Relaxed structures: WMoSiGe3

One point defect at a time was put into WMoSiGe3: W-on-Mo antisite; Si-on-W antisite. The perfect cell has 36 atoms. Its lattice was held, and the atoms relaxed.

A neutral W-on-Mo antisite in WMoSiGe3 (Amm2), 36-atom cell, relaxed in r2SCAN:
{"group": "Imm2", "cell": {"a": 9.31, "b": 13.981, "c": 8.094}, "sites": [["Ge", "2a", 0, 0, 0.6625], ["Ge", "2b", 0, 0.5, 0.1626], ["Ge", "4c", 0.2496, 0.5, 0.3365], ["Ge", "4c", 0.2497, 0.5, 0.664], ["Ge", "4d", 0, 0.167, 0.1631], ["Ge", "4d", 0, 0.3333, 0.6628], ["Ge", "8e", 0.2499, 0.1667, 0.6639], ["Ge", "8e", 0.25, "1/6", 0.3367], ["Mo", "2b", 0, 0.5, 0.5003], ["Mo", "4d", 0, 0.1666, 0.5003], ["Mo", "4d", 0, 0.3332, 0.0003], ["Si", "2a", 0, 0, 0.3396], ["Si", "2b", 0, 0.5, 0.8403], ["Si", "4d", 0, 0.1666, 0.8403], ["Si", "4d", 0, 0.3334, 0.3403], ["W", "2a", 0, 0, 0.0004], ["W", "4c", 0.2498, 0.5, 0.9962], ["W", "8e", 0.2498, 0.3333, 0.4961]]}

A neutral W-on-Mo antisite in WMoSiGe3 (Amm2), 36-atom cell, relaxed in PBEsol:
{"group": "Imm2", "cell": {"a": 9.26, "b": 13.906, "c": 8.097}, "sites": [["Ge", "2a", 0, 0, 0.337], ["Ge", "2b", 0, 0.5, 0.8368], ["Ge", "4c", 0.2495, 0.5, 0.6639], ["Ge", "4c", 0.2496, 0.5, 0.3355], ["Ge", "4d", 0, 0.1671, 0.8362], ["Ge", "4d", 0, 0.3333, 0.3366], ["Ge", "8e", 0.2499, 0.1667, 0.3357], ["Ge", "8e", 0.25, 0.1667, 0.6636], ["Mo", "2b", 0, 0.5, 0.4995], ["Mo", "4d", 0, 0.1667, 0.4996], ["Mo", "4d", 0, 0.3332, 0.9996], ["Si", "2a", 0, 0, 0.661], ["Si", "2b", 0, 0.5, 0.1605], ["Si", "4d", 0, 0.1667, 0.1606], ["Si", "4d", 0, 0.3334, 0.6605], ["W", "2a", 0, 0, 0.9994], ["W", "4c", 0.2497, 0.5, 0.0039], ["W", "8e", 0.2498, 0.3333, 0.5039]]}

A neutral Si-on-W antisite in WMoSiGe3 (Amm2), 36-atom cell, relaxed in r2SCAN:
{"group": "Imm2", "cell": {"a": 9.31, "b": 13.981, "c": 8.094}, "sites": [["Ge", "2a", 0, 0, 0.0887], ["Ge", "2a", 0, 0, 0.4092], ["Ge", "2b", 0, 0.5, 0.5862], ["Ge", "2b", 0, 0.5, 0.9141], ["Ge", "4c", 0.2475, 0.5, 0.4148], ["Ge", "4d", 0, 0.1698, 0.9151], ["Ge", "4d", 0, 0.171, 0.5861], ["Ge", "4d", 0, 0.3339, 0.0854], ["Ge", "4d", 0, 0.3343, 0.4155], ["Ge", "8e", 0.2495, 0.333, 0.9139], ["Mo", "4c", 0.2495, 0.5, 0.7512], ["Mo", "8e", 0.2495, 0.1659, 0.7508], ["Si", "2a", 0, 0, 0.7344], ["Si", "4c", 0.2422, 0.5, 0.089], ["Si", "8e", 0.2492, 0.3335, 0.5903], ["W", "2b", 0, 0.5, 0.246], ["W", "4d", 0, 0.17, 0.2467], ["W", "4d", 0, 0.3348, 0.7471]]}

A neutral Si-on-W antisite in WMoSiGe3 (Amm2), 36-atom cell, relaxed in PBEsol:
{"group": "Imm2", "cell": {"a": 9.26, "b": 13.906, "c": 8.097}, "sites": [["Ge", "2a", 0, 0, 0.086], ["Ge", "2a", 0, 0, 0.414], ["Ge", "2b", 0, 0.5, 0.5894], ["Ge", "2b", 0, 0.5, 0.9106], ["Ge", "4c", 0.2474, 0, 0.5848], ["Ge", "4d", 0, 0.1657, 0.5845], ["Ge", "4d", 0, 0.1659, 0.915], ["Ge", "4d", 0, 0.3297, 0.4143], ["Ge", "4d", 0, 0.3303, 0.0847], ["Ge", "8e", 0.2496, 0.167, 0.0861], ["Mo", "4c", 0.2495, 0, 0.2491], ["Mo", "8e", 0.2495, 0.3341, 0.2495], ["Si", "2b", 0, 0.5, 0.2598], ["Si", "4c", 0.2432, 0, 0.9119], ["Si", "8e", 0.2492, 0.1666, 0.4106], ["W", "2a", 0, 0, 0.754], ["W", "4d", 0, 0.1653, 0.2531], ["W", "4d", 0, 0.33, 0.7536]]}
